Relaxed structures: Ga5AlAs6

In Ga5AlAs6, every As atom was replaced by N, P or Sb. Each began in the structure of Ga5AlAs6, and the atoms and the lattice relaxed within its symmetry.

Ga5AlAs6 (P31m), relaxed in r2SCAN:
{"group": "P31m", "cell": {"a": 6.921, "c": 6.588}, "sites": [["Al", "1a", 0, 0, 0.9996], ["As", "1a", 0, 0, 0.3736], ["As", "2b", "1/3", "2/3", 0.3739], ["As", "3c", 0, 0.6665, 0.874], ["Ga", "2b", "1/3", "2/3", 0.9998], ["Ga", "3c", 0, 0.6665, 0.5004]]}

Ga5AlN6 (P31m), relaxed in r2SCAN:
{"group": "P31m", "cell": {"a": 5.489, "c": 5.154}, "sites": [["Al", "1a", 0, 0, 0.998], ["Ga", "2b", "1/3", "2/3", 0.9981], ["Ga", "3c", 0, 0.6688, 0.4987], ["N", "1a", 0, 0, 0.3652], ["N", "2b", "1/3", "2/3", 0.3771], ["N", "3c", 0, 0.6748, 0.8781]]}

Ga5AlP6 (P31m), relaxed in r2SCAN:
{"group": "P31m", "cell": {"a": 6.662, "c": 6.341}, "sites": [["Al", "1a", 0, 0, 0.9994], ["Ga", "2b", "1/3", "2/3", 0.0001], ["Ga", "3c", 0, 0.6663, 0.5003], ["P", "1a", 0, 0, 0.3739], ["P", "2b", "1/3", "2/3", 0.374], ["P", "3c", 0, 0.666, 0.8739]]}

Ga5AlSb6 (P31m), relaxed in r2SCAN:
{"group": "P31m", "cell": {"a": 7.494, "c": 7.137}, "sites": [["Al", "1a", 0, 0, 0.9999], ["Ga", "2b", "1/3", "2/3", 0.9999], ["Ga", "3c", 0, 0.666, 0.5003], ["Sb", "1a", 0, 0, 0.3755], ["Sb", "2b", "1/3", "2/3", 0.3736], ["Sb", "3c", 0, 0.6651, 0.8736]]}

Ga5AlP6 (P31m), held on the lattice of Ga5AlAs6, relaxed in r2SCAN:
{"group": "P31m", "cell": {"a": 6.921, "c": 6.588}, "sites": [["Al", "1a", 0, 0, 0.9994], ["Ga", "2b", "1/3", "2/3", 0.9995], ["Ga", "3c", 0, 0.6665, 0.5], ["P", "1a", 0, 0, 0.3738], ["P", "2b", "1/3", "2/3", 0.3743], ["P", "3c", 0, 0.6667, 0.8744]]}

Ga5AlP6 (P31m), held on the lattice of Ga5AlAs6, relaxed in PBEsol:
{"group": "P31m", "cell": {"a": 6.912, "c": 6.576}, "sites": [["Al", "1a", 0, 0, 0.9993], ["Ga", "2b", "1/3", "2/3", 0.9995], ["Ga", "3c", 0, 0.6663, 0.4999], ["P", "1a", 0, 0, 0.3743], ["P", "2b", "1/3", "2/3", 0.3743], ["P", "3c", 0, 0.6662, 0.8743]]}
